Relaxed structures: In2Al5Sb7

In In2Al5Sb7, one Sb atom in 14 (site 1 of 4) was replaced by Si, Ge or Sn. All runs used one cell of 28 atoms, in which the atoms and the lattice relaxed.

In2Al5Sb7 (Imm2), relaxed in r2SCAN:
{"group": "Imm2", "cell": {"a": 4.442, "b": 31.087, "c": 6.277}, "sites": [["Al", "2b", 0, 0.5, 0.997], ["Al", "4d", 0, 0.2164, 0.0019], ["Al", "4d", 0, 0.3548, 0.0003], ["In", "4d", 0, 0.0738, 0.9994], ["Sb", "2a", 0, 0, 0.2605], ["Sb", "4d", 0, 0.1479, 0.2597], ["Sb", "4d", 0, 0.2858, 0.2577], ["Sb", "4d", 0, 0.4276, 0.2273]]}

In2Al5Sb7 (Imm2), relaxed in HSE06:
{"group": "Imm2", "cell": {"a": 4.433, "b": 31.05, "c": 6.273}, "sites": [["Al", "2a", 0, 0, 0.0028], ["Al", "4d", 0, 0.1451, 0.9996], ["Al", "4d", 0, 0.2836, 0.9979], ["In", "4d", 0, 0.4263, 0.0005], ["Sb", "2b", 0, 0.5, 0.7399], ["Sb", "4d", 0, 0.0724, 0.7725], ["Sb", "4d", 0, 0.2142, 0.7425], ["Sb", "4d", 0, 0.3521, 0.7407]]}

Si substituting for Sb (site 1 of 4) in In2Al5Sb7 (Imm2), 1 in 14, relaxed in r2SCAN:
28
Lattice="-4.3911 -0.0007 -6.2351 -4.4185 0.0009 6.2545 -2.2095 15.4808 3.1292" pbc="T T T"
Al -4.394 0.036 -6.206
In -6.424 2.288 -2.979
Sb -4.398 6.564 -1.583
Sb -4.398 10.897 -1.605
Si -4.394 2.245 -1.374
Al -4.413 0.183 -0.053
Al -4.412 4.315 -0.063
Al -8.814 4.458 0.03
Al -4.409 8.742 -0.02
In -4.416 13.232 -0.023
Sb -6.588 0.064 1.521
Sb -2.219 0.067 1.507
Sb -6.59 4.523 1.526
Sb -2.219 4.518 1.514
Sb -6.608 8.845 1.53
Sb -2.204 8.829 1.519
Sb -6.605 13.313 1.742
Al -6.624 6.667 3.11
Al -2.208 6.658 3.101
Al -6.62 11.017 3.108
Al -2.213 10.989 3.103
In -6.799 2.29 3.266
Sb -4.412 6.609 4.646
Sb -4.414 10.913 4.637
Sb -4.409 2.241 4.788
Al -4.422 8.767 6.228
In -4.413 13.242 6.223
Sb -6.619 13.262 7.967

Si substituting for Sb (site 1 of 4) in In2Al5Sb7 (Imm2), 1 in 14, relaxed in PBEsol:
28
Lattice="-4.3728 -0.0005 -6.205 -4.4028 0.0007 6.2261 -2.2018 15.4196 3.1145" pbc="T T T"
Al -4.376 0.039 -6.175
In -6.398 2.281 -2.967
Sb -4.381 6.533 -1.573
Sb -4.381 10.855 -1.594
Si -4.376 2.234 -1.375
Al -4.396 0.182 -0.055
Al -4.395 4.294 -0.062
Al -8.78 4.436 0.033
Al -4.393 8.703 -0.017
In -4.399 13.18 -0.022
Sb -6.559 0.065 1.518
Sb -2.214 0.068 1.504
Sb -6.562 4.503 1.521
Sb -2.214 4.499 1.508
Sb -6.583 8.812 1.526
Sb -2.195 8.797 1.513
Sb -6.579 13.262 1.734
Al -6.6 6.643 3.098
Al -2.199 6.634 3.089
Al -2.206 10.95 3.089
Al -6.595 10.976 3.096
In -6.773 2.282 3.248
Sb -4.396 6.578 4.625
Sb -4.397 10.871 4.62
Sb -4.393 2.231 4.756
Al -4.407 8.729 6.201
In -4.396 13.189 6.195
Sb -6.594 13.213 7.928

Si substituting for Sb (site 1 of 4) in In2Al5Sb7 (Imm2), 1 in 14, relaxed in HSE06:
28
Lattice="-4.3833 -0.0007 -6.2621 -4.3756 0.0004 6.2568 -2.1872 15.4751 3.1298" pbc="T T T"
Al -4.382 0.018 -6.242
In -6.385 2.286 -3.041
Sb -4.381 6.57 -1.596
Sb -4.382 10.893 -1.62
Si -4.382 2.243 -1.368
Al -4.378 0.164 -0.068
Al -4.378 4.329 -0.076
Al -8.758 4.471 -0.001
Al -4.379 8.743 -0.031
In -4.386 13.215 -0.027
Sb -6.554 0.048 1.509
Sb -2.207 0.052 1.51
Sb -6.554 4.534 1.514
Sb -2.206 4.528 1.515
Sb -6.569 8.847 1.519
Sb -2.189 8.83 1.519
Sb -6.568 13.299 1.725
Al -6.573 6.677 3.1
Al -2.179 6.667 3.103
Al -6.567 11.012 3.102
Al -2.187 10.984 3.107
In -6.749 2.287 3.218
Sb -4.377 6.615 4.644
Sb -4.378 10.909 4.638
Sb -4.377 2.239 4.803
Al -4.374 8.768 6.23
In -4.363 13.225 6.233
Sb -6.564 13.247 7.961

Ge substituting for Sb (site 1 of 4) in In2Al5Sb7 (Imm2), 1 in 14, relaxed in r2SCAN:
28
Lattice="-4.3923 -0.0009 -6.2423 -4.4206 0.0008 6.2623 -2.2101 15.4978 3.1333" pbc="T T T"
Al -4.395 0.033 -6.217
In -6.443 2.291 -2.998
Sb -4.399 6.583 -1.586
Sb -4.4 10.91 -1.606
Ge -4.392 2.246 -1.359
Al -4.415 4.346 -0.055
Al -4.416 0.155 -0.045
Al -8.816 4.467 0.028
Al -4.411 8.757 -0.018
In -4.417 13.243 -0.021
Sb -6.594 0.055 1.522
Sb -2.217 0.059 1.509
Sb -6.595 4.537 1.527
Sb -2.216 4.533 1.516
Sb -2.204 8.842 1.521
Sb -6.611 8.853 1.533
Sb -6.607 13.313 1.744
Al -6.626 6.677 3.116
Al -2.209 6.671 3.106
Al -6.622 11.021 3.115
Al -2.214 11.001 3.107
In -6.785 2.293 3.253
Sb -4.415 10.923 4.643
Sb -4.414 6.619 4.651
Sb -4.411 2.244 4.799
Al -4.424 8.777 6.236
In -4.415 13.251 6.231
Sb -6.621 13.275 7.976

Ge substituting for Sb (site 1 of 4) in In2Al5Sb7 (Imm2), 1 in 14, relaxed in PBEsol:
28
Lattice="-4.3761 -0.0008 -6.2108 -4.4064 0.0007 6.2323 -2.203 15.4386 3.118" pbc="T T T"
Al -4.38 0.037 -6.185
In -6.42 2.284 -2.984
Sb -4.384 6.555 -1.576
Sb -4.385 10.87 -1.595
Ge -4.377 2.236 -1.358
Al -4.4 4.329 -0.054
Al -4.4 0.151 -0.045
Al -8.787 4.445 0.03
Al -4.396 8.721 -0.015
In -4.402 13.192 -0.02
Sb -6.569 0.056 1.518
Sb -2.212 0.06 1.505
Sb -6.571 4.518 1.521
Sb -2.212 4.514 1.509
Sb -6.588 8.82 1.527
Sb -2.197 8.811 1.515
Sb -6.584 13.262 1.735
Al -2.201 6.649 3.093
Al -6.605 6.654 3.104
Al -6.6 10.98 3.102
Al -2.207 10.964 3.093
In -6.762 2.285 3.235
Sb -4.399 6.589 4.628
Sb -4.4 10.881 4.624
Sb -4.397 2.235 4.764
Al -4.41 8.739 6.208
In -4.4 13.2 6.202
Sb -6.599 13.228 7.935

Ge substituting for Sb (site 1 of 4) in In2Al5Sb7 (Imm2), 1 in 14, relaxed in HSE06:
28
Lattice="-4.3915 -0.0003 -6.2579 -4.3899 0.0001 6.2569 -2.1945 15.4966 3.129" pbc="T T T"
Al -4.391 0.017 -6.238
In -6.423 2.289 -3.049
Sb -4.391 6.593 -1.597
Sb -4.391 10.911 -1.619
Ge -4.391 2.244 -1.351
Al -4.391 0.132 -0.053
Al -4.391 4.366 -0.065
Al -8.781 4.48 0.001
Al -4.391 8.764 -0.028
In -4.398 13.232 -0.022
Sb -6.574 0.041 1.51
Sb -2.208 0.043 1.509
Sb -6.574 4.547 1.513
Sb -2.207 4.543 1.513
Sb -2.195 8.845 1.517
Sb -6.586 8.857 1.518
Sb -6.586 13.302 1.723
Al -6.592 6.688 3.103
Al -2.188 6.681 3.104
Al -6.586 11.019 3.106
Al -2.194 11 3.108
In -6.749 2.291 3.209
Sb -4.39 6.625 4.642
Sb -4.39 10.921 4.636
Sb -4.39 2.242 4.805
Al -4.389 8.78 6.23
In -4.381 13.238 6.236
Sb -6.584 13.264 7.96

Sn substituting for Sb (site 1 of 4) in In2Al5Sb7 (Imm2), 1 in 14, relaxed in r2SCAN:
28
Lattice="-4.3804 0.0009 -6.3449 -4.3803 -0.0009 6.3449 -2.1902 15.6044 3.1703" pbc="T T T"
Al -4.38 0.003 -6.343
In -6.484 2.311 -3.213
Al -6.558 6.763 -3.185
Sb -4.381 6.72 -1.614
Sb -4.384 10.996 -1.631
Sn -4.381 2.258 -1.342
Al -4.381 4.555 -0.015
Al -4.382 8.866 -0.012
In -8.745 13.299 -0.017
In -4.396 13.311 -0.014
Sb -6.57 4.636 1.53
Sb -2.19 4.642 1.53
Sb -6.573 8.902 1.549
Sb -2.188 8.922 1.546
Sb -6.571 13.302 1.758
In -6.657 2.309 3.134
Al -6.583 6.749 3.164
Al -6.572 11.042 3.166
Al -2.188 11.077 3.154
Al -6.571 15.576 3.166
Sb -4.379 6.687 4.709
Sb -4.377 10.979 4.71
Sb -8.758 15.592 4.694
Sb -4.383 15.587 4.695
Sb -4.38 2.262 4.878
Al -4.38 4.536 6.33
Al -4.378 8.84 6.324
Sb -6.57 13.344 8.075

Sn substituting for Sb (site 1 of 4) in In2Al5Sb7 (Imm2), 1 in 14, relaxed in PBEsol:
28
Lattice="-4.358 0.0007 -6.323 -4.3579 -0.0007 6.3229 -2.179 15.5422 3.1596" pbc="T T T"
In -6.446 2.303 -3.206
Al -6.523 6.74 -3.173
Sb -4.359 6.695 -1.605
Sb -4.363 10.955 -1.621
Sn -4.358 2.248 -1.334
Al -4.358 4.539 -0.015
Al -4.36 8.831 -0.008
In -8.699 13.245 -0.019
In -4.375 13.258 -0.014
Sb -6.537 4.617 1.526
Sb -2.179 4.625 1.526
Sb -6.54 8.865 1.545
Sb -2.176 8.889 1.542
Sb -6.538 13.245 1.751
In -6.628 2.301 3.12
Al -2.177 11.036 3.142
Al -6.551 6.723 3.155
Al -6.539 10.995 3.158
Al -6.537 15.509 3.153
Sb -4.357 6.657 4.692
Sb -4.353 10.935 4.697
Sb -8.713 15.53 4.682
Sb -4.361 15.525 4.683
Sb -4.358 2.253 4.851
Al -4.358 0.005 6.321
Al -4.358 4.513 6.305
Al -4.356 8.8 6.303
Sb -6.536 13.294 8.043
